Relaxed structures: ZrWC2

In ZrWC2, one Zr atom in 9 (6-fold site) was replaced by V or Hf. All runs used one cell of 36 atoms, in which the atoms and the lattice relaxed.

ZrWC2 (P3), relaxed in r2SCAN:
{"group": "P3", "cell": {"a": 5.382, "c": 5.999}, "sites": [["C", "3d", 0.019, 0.5588, 0], ["C", "3d", 0.0218, 0.6366, 0.5002], ["W", "1a", 0, 0, 0.499], ["W", "1b", "1/3", "2/3", 0.2498], ["W", "1b", "1/3", "2/3", 0.7504], ["Zr", "1a", 0, 0, 0.0001], ["Zr", "1c", "2/3", "1/3", 0.2515], ["Zr", "1c", "2/3", "1/3", 0.7487]]}

ZrWC2 (P3), relaxed in PBEsol:
{"group": "P3", "cell": {"a": 5.313, "c": 6.01}, "sites": [["C", "3d", 0.0182, 0.466, 0], ["C", "3d", 0.0208, 0.3896, 0.5], ["W", "1a", 0, 0, 0.5002], ["W", "1b", "1/3", "2/3", 0.2519], ["W", "1b", "1/3", "2/3", 0.7481], ["Zr", "1a", 0, 0, 0], ["Zr", "1c", "2/3", "1/3", 0.2517], ["Zr", "1c", "2/3", "1/3", 0.7483]]}

V substituting for Zr (6-fold site) in ZrWC2 (P3), 1 in 9, relaxed in r2SCAN:
{"group": "R3", "cell": {"a": 9.291, "c": 17.803}, "sites": [["C", "9b", 0.0208, 0.8316, 0.6672], ["C", "9b", 0.0427, 0.844, 0.0009], ["C", "9b", 0.051, 0.8605, 0.3269], ["C", "9b", 0.0791, 0.8613, 0.5009], ["C", "9b", 0.0834, 0.871, 0.1715], ["C", "9b", 0.0882, 0.8651, 0.833], ["V", "3a", 0, 0, 0.2548], ["W", "9b", 0.0004, 0.3313, 0.4971], ["W", "9b", 0.0058, 0.6668, 0.9167], ["W", "9b", 0.0065, 0.6706, 0.0831], ["Zr", "3a", 0, 0, 0.0886], ["Zr", "3a", 0, 0, 0.4154], ["Zr", "3a", 0, 0, 0.582], ["Zr", "3a", 0, 0, 0.751], ["Zr", "3a", 0, 0, 0.9175], ["Zr", "9b", 0.0141, 0.3465, 0.3329]]}

V substituting for Zr (6-fold site) in ZrWC2 (P3), 1 in 9, relaxed in PBEsol:
{"group": "R3", "cell": {"a": 9.183, "c": 17.804}, "sites": [["C", "9b", 0.0212, 0.8323, 0.3337], ["C", "9b", 0.0397, 0.8439, 0.6674], ["C", "9b", 0.0447, 0.8564, 0.9945], ["C", "9b", 0.0765, 0.8605, 0.1672], ["C", "9b", 0.0807, 0.8709, 0.8385], ["C", "9b", 0.0846, 0.8637, 0.4994], ["V", "3a", 0, 0, 0.9202], ["W", "9b", 0.0004, 0.3317, 0.1647], ["W", "9b", 0.0053, 0.6676, 0.5829], ["W", "9b", 0.0055, 0.6708, 0.7501], ["Zr", "3a", 0, 0, 0.0822], ["Zr", "3a", 0, 0, 0.2489], ["Zr", "3a", 0, 0, 0.4175], ["Zr", "3a", 0, 0, 0.5834], ["Zr", "3a", 0, 0, 0.7543], ["Zr", "9b", 0.0127, 0.344, 0.9995]]}

V substituting for Zr (6-fold site) in ZrWC2 (P3), 1 in 9, relaxed in r2SCAN+SOC:
{"group": "R3", "cell": {"a": 9.288, "c": 17.797}, "sites": [["C", "9b", 0.0214, 0.8318, 0.6672], ["C", "9b", 0.0435, 0.8443, 0.0009], ["C", "9b", 0.051, 0.8605, 0.327], ["C", "9b", 0.0792, 0.8612, 0.501], ["C", "9b", 0.0836, 0.8712, 0.1716], ["C", "9b", 0.0883, 0.865, 0.8331], ["V", "3a", 0, 0, 0.2547], ["W", "9b", 0.0004, 0.3314, 0.4967], ["W", "9b", 0.0058, 0.6668, 0.9168], ["W", "9b", 0.0063, 0.6705, 0.0832], ["Zr", "3a", 0, 0, 0.0885], ["Zr", "3a", 0, 0, 0.4153], ["Zr", "3a", 0, 0, 0.5821], ["Zr", "3a", 0, 0, 0.751], ["Zr", "3a", 0, 0, 0.9176], ["Zr", "9b", 0.0138, 0.3464, 0.3329]]}

Hf substituting for Zr (6-fold site) in ZrWC2 (P3), 1 in 9, relaxed in r2SCAN:
{"group": "R3", "cell": {"a": 9.314, "c": 17.979}, "sites": [["C", "9b", 0.0306, 0.84, 0.9994], ["C", "9b", 0.0318, 0.8393, 0.3334], ["C", "9b", 0.0362, 0.8424, 0.6666], ["C", "9b", 0.083, 0.8636, 0.1668], ["C", "9b", 0.0831, 0.8652, 0.8343], ["C", "9b", 0.0846, 0.8647, 0.5], ["Hf", "3a", 0, 0, 0.9163], ["W", "9b", 0.0005, 0.6678, 0.7499], ["W", "9b", 0.0006, 0.3338, 0.8324], ["W", "9b", 0.0007, 0.6672, 0.5836], ["Zr", "3a", 0, 0, 0.0838], ["Zr", "3a", 0, 0, 0.2496], ["Zr", "3a", 0, 0, 0.4172], ["Zr", "3a", 0, 0, 0.583], ["Zr", "3a", 0, 0, 0.7508], ["Zr", "9b", 0.0009, 0.3315, 0.0002]]}

Hf substituting for Zr (6-fold site) in ZrWC2 (P3), 1 in 9, relaxed in PBEsol:
{"group": "R3", "cell": {"a": 9.196, "c": 18.017}, "sites": [["C", "9b", 0.0276, 0.8388, 0.3329], ["C", "9b", 0.0278, 0.8378, 0.6667], ["C", "9b", 0.0302, 0.8396, 0], ["C", "9b", 0.0799, 0.8627, 0.5001], ["C", "9b", 0.08, 0.864, 0.1673], ["C", "9b", 0.0811, 0.8635, 0.8332], ["Hf", "3a", 0, 0, 0.2495], ["W", "9b", 0.0003, 0.6661, 0.7505], ["W", "9b", 0.0005, 0.3337, 0.1664], ["W", "9b", 0.0007, 0.6669, 0.916], ["Zr", "3a", 0, 0, 0.0841], ["Zr", "3a", 0, 0, 0.4173], ["Zr", "3a", 0, 0, 0.5829], ["Zr", "3a", 0, 0, 0.7506], ["Zr", "3a", 0, 0, 0.9161], ["Zr", "9b", 0.0006, 0.3345, 0.0001]]}

Hf substituting for Zr (6-fold site) in ZrWC2 (P3), 1 in 9, relaxed in r2SCAN+SOC:
{"group": "R3", "cell": {"a": 9.316, "c": 17.959}, "sites": [["C", "9b", 0.0313, 0.8404, 0.9993], ["C", "9b", 0.0327, 0.8395, 0.3334], ["C", "9b", 0.0381, 0.8434, 0.6666], ["C", "9b", 0.0833, 0.8636, 0.1669], ["C", "9b", 0.0833, 0.8653, 0.8345], ["C", "9b", 0.0849, 0.8648, 0.5001], ["Hf", "3a", 0, 0, 0.9162], ["W", "9b", 0.0005, 0.668, 0.75], ["W", "9b", 0.0007, 0.3338, 0.8317], ["W", "9b", 0.0007, 0.6673, 0.5837], ["Zr", "3a", 0, 0, 0.0838], ["Zr", "3a", 0, 0, 0.2496], ["Zr", "3a", 0, 0, 0.4172], ["Zr", "3a", 0, 0, 0.583], ["Zr", "3a", 0, 0, 0.7508], ["Zr", "9b", 0.001, 0.3308, 0.0003]]}
